Computed properties of HfZrTi2Ge4Si4 (C222)

HfZrTi2Ge4Si4 was modelled from ZrTiGe2Si2 (F222; itself made from TiSi2 by substitution) by replacing 50% of the Zr by Hf in an ordered pattern.

How was it computed?
Structure relaxed by r2SCAN in the program VASP. Relaxed separately: PBEsol (VASP), the machine-learned potential PET-OMAD-S and revTPSS (VASP).

Computing times, on virtual CPUs of a shared Intel Xeon server
Method | k-points | One run
r2SCAN (VASP) | 6×5×5 | not given
r2SCAN (GPAW) | 6×5×5 | 11 min on 8 CPUs
PBEsol (VASP) | 6×5×5 | not given
revTPSS (VASP) | 6×5×5 | not given
PET-OMAD-S | n/a | under 1 s on 1 CPU
One run is the wall time to compute the 12-atom cell from scratch, at fixed geometry with those k-points, plus any analysis of its bands, orbitals and charges, which differs between methods.

The density of states is a broadened average over interpolated bands, and can be 20% or more from the value at the Fermi level itself.

Where are the atoms?
The crystal is orthorhombic (C222). Its primitive cell in POSCAR format:
HfZrTi2Ge4Si4
1.0
-5.0316 0 0
0 -4.3235 -4.4242
0 -4.3235 4.4242
Si Ti Ge Hf Zr
4 2 4 1 1
Direct
0.4989 0.6565 0.6582
0.0011 0.1582 0.1565
0.4989 0.3435 0.3418
0.0011 0.8418 0.8435
0.4998 0 0
0.0002 0.5 0.5
0.75 0.6609 0.1609
0.25 0.1625 0.6625
0.75 0.3391 0.8391
0.25 0.8375 0.3375
0.25 0.5 0
0.75 0 0.5

What does the calculation predict?
Property | r2SCAN | PBEsol | PET-OMAD-S | revTPSS
Formation energy (eV/atom) | −0.436 | −0.565 | −0.564 | −0.627
Volume per atom (Å³) | 16.04 | 15.74 | 15.76 | 15.72
Bulk modulus (GPa) | n/a | n/a | 123 | n/a
Density of states within 0.4 eV of E_F (states/eV per atom) | 0.33 | 0.35 | n/a | 0.35

It has no band gap in r2SCAN.

What is known of its stability?
At 0 K, PET-OMAD-S finds no imaginary vibration in a supercell of 24 atoms.